Computed properties of V4Pd4Ag3Au (C2)

This crystal was built from VPdAu (C2/c) by replacing 75% of the Au by Ag in an ordered pattern.

How was it computed?
Our DFT code relaxed the cell in PBEsol, with our DFT code's soft PAW datasets, plane waves to 420 eV, Gaussian smearing of 0.1 eV. A copy was also relaxed with the machine-learned potential PET-OMat-S.

Computing times, on virtual CPUs of a shared AMD EPYC server
Method | k-points | One run
PBEsol (our DFT code) | 7×6×6 | 3.1 min on 2 CPUs
r2SCAN (VASP) | 7×6×6 | not given
PET-OMat-S | n/a | under 1 s on 1 CPU
PBEsol+DMFT (w2dynamics) | 8×6×6 | not given
One run is the wall time to compute the 12-atom cell from scratch, at fixed geometry with those k-points, plus any analysis of its bands, orbitals and charges, which differs between methods. DMFT's k-points and times are for primitive cells, which can have fewer atoms, and one run covers its bands and all the iterations of its loop.

Bulk V4Pd4Ag3Au was computed with parallel spins. At its relaxed geometry under PBEsol, one antiparallel start ends within 15 meV per magnetic atom, so the true order is left open.

Where are the atoms?
The crystal is monoclinic (C2). Its primitive cell in POSCAR format:
V4Pd4Ag3Au
1.0
4.7545 0 -0.0509
-0.8449 -4.1167 -4.4689
-0.8449 4.1167 -4.4689
V Pd Au Ag
4 4 1 3
Direct
0.125 0.8799 0.3701
0.625 0.3852 0.8648
0.374 0.6156 0.1288
0.876 0.1212 0.6344
0.125 0.212 0.038
0.625 0.7157 0.5343
0.3737 0.2845 0.463
0.8763 0.787 0.9655
0.125 0.5407 0.7093
0.625 0.0425 0.2075
0.3775 0.9589 0.7933
0.8725 0.4567 0.2911

What does the calculation predict?
Formation energy (eV/atom): PET-OMat-S gives −0.012
Volume per atom (Å³): PET-OMat-S gives 15.18
Bulk modulus (GPa): PET-OMat-S gives 139

The hybrid HISS in our DFT code has no result, as its electronic state failed the program's own checks. The hybrid HSE06 in our DFT code has no result, as its electronic state failed the program's own checks. Dynamical mean-field theory (PBEsol+DMFT in w2dynamics; U = 5.1 eV and J = 0.7 eV on Pd d; U = 4.9 eV and J = 0.64 eV on V d) describes the paramagnet at 600 K. Such results depend on U and J. The paramagnet is a metal whose quasiparticles are damped, so its mass enhancement is rough. It has a mass enhancement of 1.9 and unscreened d moments of up to 1.1 μB.

What is known of its stability?
At 0 K, PET-OMat-S finds no imaginary vibration in a supercell of 24 atoms. Its PBEsol energy of mixing from VPdAu and VPdAg in the C2/c structure is −4 meV/atom.